Computed properties of In2Al5P2As5 (R3m)

This crystal was derived from Ga2Al5P2As5 (R3m; itself made from AlAs by substitution) by replacing Ga by In.

VASP relaxed the cell in PBE, with PBE PAW potentials (Al, P, As, In_d), a 520 eV cutoff, Gaussian smearing of 0.02 eV. That geometry also served for LAK (VASP). A copy was also relaxed with the machine-learned potential PET-MAD-S 1.6.

Computing times, on virtual CPUs of a shared server
Method | k-points | One run
PBE (VASP) | 7×7×7 | 5.3 min on 2 CPUs
LAK (VASP) | 7×7×7 | 17 min on 6 CPUs
PET-MAD-S 1.6 | n/a | under 1 s on 1 CPU
One run is the wall time to compute the 14-atom cell from scratch, at fixed geometry with those k-points, plus any analysis of its bands, orbitals and charges, which differs between methods.

The formation energy's elemental references include orthorhombic P.

data_In2Al5P2As5
_symmetry_space_group_name_H-M 'R3m'
_symmetry_Int_Tables_number 160
_cell_length_a 4.092
_cell_length_b 4.092
_cell_length_c 70.426
_cell_angle_alpha 90
_cell_angle_beta 90
_cell_angle_gamma 120
loop_
_atom_site_label
_atom_site_fract_x
_atom_site_fract_y
_atom_site_fract_z
Al1 0 0 0.0044
Al2 0 0 0.7151
Al3 0 0 0.4258
Al4 0 0 0.1393
Al5 0 0 0.5719
P1 0 0 0.6811
P2 0 0 0.3919
In1 0 0 0.8552
In2 0 0 0.2877
As1 0 0 0.104
As2 0 0 0.8173
As3 0 0 0.5369
As4 0 0 0.2499
As5 0 0 0.9694

In has 4 As at 2.59 to 2.66 Å.

At 0 K, PET-MAD-S 1.6 finds no imaginary vibration in a supercell of 56 atoms.

Property | Method and value
Band gap (eV) | PBE gives 0.76, LAK gives 1.45
Formation energy (eV/atom) | PBE gives −0.416, PET-MAD-S 1.6 gives −0.545
Volume per atom (Å³) | PBE gives 24.32, PET-MAD-S 1.6 gives 23.69
Bulk modulus (GPa) | PET-MAD-S 1.6 gives 67
Harmonic-mean electron mass (m_e) | PBE gives 0.083
Harmonic-mean hole mass (m_e) | PBE gives 0.20

In PBE the gap is direct; the valence edge is mainly As p; the conduction edge is mainly As s and Al s.